Computed properties of LaLiCu2Ni2 (P-3m1)

LaLiCu2Ni2 was built from LaScCu4 (P6/mmm) by replacing 50% of the Cu by Ni in an ordered pattern, then replacing Sc by Li.

Method
VASP relaxed the cell in r2SCAN, with PBE PAW potentials (Li_sv, Ni, Cu, La), a 520 eV cutoff, Gaussian smearing of 0.1 eV. That geometry also served for the hybrid HSE06 (VASP) and RPA@r2SCAN (VASP). A copy was also relaxed with PBEsol (VASP).

Computing times, on virtual CPUs of a shared Intel Xeon server
Method | k-points | One run
r2SCAN (VASP) | 10×10×6 | not given
r2SCAN (GPAW) | 10×10×6 | 2.3 min on 8 CPUs
PBEsol (VASP) | 10×10×6 | not given
OFR2 (VASP) | 10×10×6 | not given
HSE06 (VASP) | 8×8×6 | not given
RPA@r2SCAN (VASP) | n/a | not given
One run is the wall time to compute the 6-atom cell from scratch, at fixed geometry with those k-points, plus any analysis of its bands, orbitals and charges, which differs between methods. HSE06 (VASP) takes its exact exchange from every second k-point along each axis. The RPA's time for a cell covers about twenty starts of its program, on the primitive cell and several k-meshes, which count as one run.

The properties listed below are for a state with no moment on Ni. The RPA's numerical error is about 5 meV per atom in a crystal with a clear gap and 15 in one without, or at times three times that, so it doesn't resolve smaller differences. Its formation energies count from magnetic elements whose own energies can be 0.1 to 0.2 eV per atom off. HSE06 tends to make a metal's bands too wide and its moments too large, so a GGA is often nearer to measurement. The density of states is a broadened average over interpolated bands, and can be 20% or more from the value at the Fermi level itself.

Structure
The crystal is trigonal (P-3m1). Its primitive cell in POSCAR format:
LaLiCu2Ni2
1.0
4.0465 0 0
-2.0232 3.5044 0
0 0 6.6363
Li Ni Cu La
1 2 2 1
Direct
0 0 0.5
0.3333 0.6667 0.2803
0.6667 0.3333 0.7197
0.6667 0.3333 0.352
0.3333 0.6667 0.648
0 0 0

Properties
Formation energy (eV/atom): r2SCAN gives −0.058, PBEsol gives −0.057, RPA@r2SCAN gives −0.046
Volume per atom (Å³): r2SCAN gives 15.68, PBEsol gives 15.15
Density of states at E_F (states/eV per atom): r2SCAN gives 0.54, HSE06 gives 0.34, PBEsol gives 0.52

It has no band gap in r2SCAN. It has none in HSE06 either.

Stability
At 0 K, the machine-learned potential PET-OMat-S finds no imaginary vibration in a supercell of 48 atoms.